Relaxed structures: In6P2As3Sb

One point defect at a time was put into In6P2As3Sb: P vacancy; Sb-on-P antisite; As vacancy (site 1 of 2). The perfect cell has 24 atoms. Its lattice was held, and the atoms relaxed.

In6P2As3Sb (P2/m), relaxed in r2SCAN:
{"group": "P2/m", "cell": {"a": 6.931, "b": 4.002, "c": 9.995, "beta": 90.02}, "sites": [["As", "1e", 0.5, 0.5, 0], ["As", "2m", 0.3346, 0, 0.3383], ["In", "1c", 0, 0, 0.5], ["In", "1h", 0.5, 0.5, 0.5], ["In", "2m", 0.3381, 0, 0.8184], ["In", "2n", 0.1702, 0.5, 0.1867], ["P", "2n", 0.168, 0.5, 0.662], ["Sb", "1a", 0, 0, 0]]}

A neutral P vacancy in In6P2As3Sb (P2/m), 24-atom cell, relaxed in r2SCAN:
23
Lattice="-6.9312 4.0025 -0.001 6.9312 4.0025 0.001 -0.0015 -4.0025 -9.9947" pbc="T T T"
As -3.446 2.001 -9.837
In -1.267 -2.001 -8.221
In -4.59 -0.072 -8.212
In 2.341 0.072 -8.211
In -1.116 2.001 -8.111
P 1.135 -2.001 -6.753
As -2.306 0.021 -6.576
P 1.145 2.001 -6.556
As -2.306 3.981 -6.576
In -3.663 2.001 -5.173
In 0.073 -0.165 -5.129
In 0.073 4.168 -5.129
In 3.5 2.001 -4.988
P 5.779 2.001 -3.382
As -4.589 3.996 -3.379
As 2.342 4.009 -3.378
In 1.159 6.004 -1.868
In 1.432 2.001 -1.669
In 4.483 3.832 -1.629
In -2.448 4.173 -1.63
Sb -0.018 0.028 -0.066
Sb -0.018 3.974 -0.066
As -3.477 2.001 -0.028

A neutral P vacancy in In6P2As3Sb (P2/m), 24-atom cell, relaxed in PBEsol:
23
Lattice="-6.8754 3.9757 0.0012 6.8754 3.9757 -0.0012 0.0018 -3.9757 -9.9479" pbc="T T T"
As -3.399 1.988 -9.768
In -1.26 -1.988 -8.172
In -4.554 -0.075 -8.162
In 2.321 0.075 -8.163
In -1.087 1.988 -8.071
P 1.116 -1.988 -6.742
As -2.285 0.025 -6.538
P 1.153 1.988 -6.532
As -2.285 3.951 -6.538
In 0.071 -0.16 -5.097
In -3.638 1.988 -5.143
In 0.071 4.136 -5.097
In 3.475 1.988 -4.97
As 2.31 -0.007 -3.372
P 5.721 1.988 -3.356
As 2.31 3.983 -3.372
In 1.144 5.964 -1.855
In 1.43 1.988 -1.668
In 4.455 3.806 -1.643
In -2.42 4.145 -1.642
Sb -0.012 0.035 -0.061
Sb -0.012 3.941 -0.061
As -3.448 1.988 -0.047

A neutral Sb-on-P antisite in In6P2As3Sb (P2/m), 24-atom cell, relaxed in r2SCAN:
24
Lattice="-6.9312 4.0025 -0.001 6.9312 4.0025 0.001 -0.0015 -4.0025 -9.9947" pbc="T T T"
Sb 0.004 0.033 -9.973
Sb 0.004 3.969 -9.973
As -3.467 2.001 -9.944
In -1.278 -2.001 -8.244
In -4.579 -0.092 -8.21
In 2.352 0.092 -8.209
In -1.112 2.001 -8.046
P 1.154 -2.001 -6.675
As -2.327 -0.02 -6.637
As 4.605 0.02 -6.636
P 1.206 2.001 -6.579
In 0.066 -0.118 -5.093
In -3.605 2.001 -5.11
In 0.066 4.121 -5.093
In 3.482 2.001 -4.963
As 2.319 0.005 -3.376
Sb -1.158 2.001 -3.369
P 5.759 2.001 -3.375
As 2.319 3.997 -3.376
In 1.166 6.004 -1.895
In 1.335 2.001 -1.716
In 4.516 3.882 -1.69
In -2.415 4.123 -1.691
As -3.5 2.001 -0.061

A neutral Sb-on-P antisite in In6P2As3Sb (P2/m), 24-atom cell, relaxed in PBEsol:
24
Lattice="-6.8754 3.9757 0.0012 6.8754 3.9757 -0.0012 0.0018 -3.9757 -9.9479" pbc="T T T"
Sb 0.01 0.031 -9.941
As -3.424 1.988 -9.854
Sb 0.01 3.945 -9.941
In -1.256 -1.988 -8.205
In -4.549 -0.095 -8.153
In 2.327 0.095 -8.155
In -1.095 1.988 -8.015
P 1.138 -1.988 -6.679
As -2.298 -0.019 -6.593
As 4.577 0.019 -6.594
P 1.191 1.988 -6.537
In 0.062 -0.124 -5.071
In -3.576 1.988 -5.101
In 0.062 4.1 -5.071
In 3.462 1.988 -4.947
As 2.3 0.003 -3.374
P 5.713 1.988 -3.356
As 2.3 3.972 -3.374
Sb -1.15 1.988 -3.339
In 1.151 5.964 -1.893
In 1.337 1.988 -1.705
In 4.479 3.845 -1.683
In -2.396 4.106 -1.682
As -3.477 1.988 -0.061

A neutral As vacancy (site 1 of 2) in In6P2As3Sb (P2/m), 24-atom cell, relaxed in r2SCAN:
23
Lattice="-6.9312 4.0025 -0.001 6.9312 4.0025 0.001 -0.0015 -4.0025 -9.9947" pbc="T T T"
Sb 0.041 4.002 -9.902
In -1.17 -1.991 -8.151
In 2.343 0 -8.246
In -1.17 1.991 -8.151
In -4.608 0 -8.136
As 4.591 0 -6.683
As -2.336 0 -6.61
P -5.754 1.983 -6.534
P 1.177 2.019 -6.533
In -0.076 4.002 -5.062
In 0.01 0 -4.988
In 3.493 1.924 -5.045
In -3.439 2.078 -5.046
As 2.304 0 -3.378
P -1.183 1.991 -3.376
P 5.748 2.012 -3.375
In 1.168 1.939 -1.787
In -2.368 4.002 -1.79
In 1.168 6.066 -1.787
In 4.67 4.002 -1.719
As 3.456 2.042 -0.108
As 3.456 5.963 -0.108
Sb 0.009 4.002 -0.034

A neutral As vacancy (site 1 of 2) in In6P2As3Sb (P2/m), 24-atom cell, relaxed in PBEsol:
23
Lattice="-6.8754 3.9757 0.0012 6.8754 3.9757 -0.0012 0.0018 -3.9757 -9.9479" pbc="T T T"
Sb 0 0 -9.945
In -1.149 -2.022 -8.117
In -4.582 0 -8.09
In 2.313 0 -8.146
In -1.149 2.022 -8.117
As -2.294 0 -6.595
As 4.563 0 -6.621
P -5.714 1.971 -6.501
P 1.162 2.005 -6.502
In -0.001 0 -4.962
In -3.423 2.011 -4.992
In 3.453 1.965 -4.994
In -0.041 3.976 -4.976
As 2.289 0 -3.378
P -1.189 1.979 -3.345
P 5.686 1.997 -3.346
In 1.199 2.03 -1.871
In 1.199 5.921 -1.871
In -2.359 3.976 -1.769
In 4.577 3.976 -1.758
As 3.426 2.025 -0.079
As 3.426 5.926 -0.079
Sb -6.794 3.976 -0.002
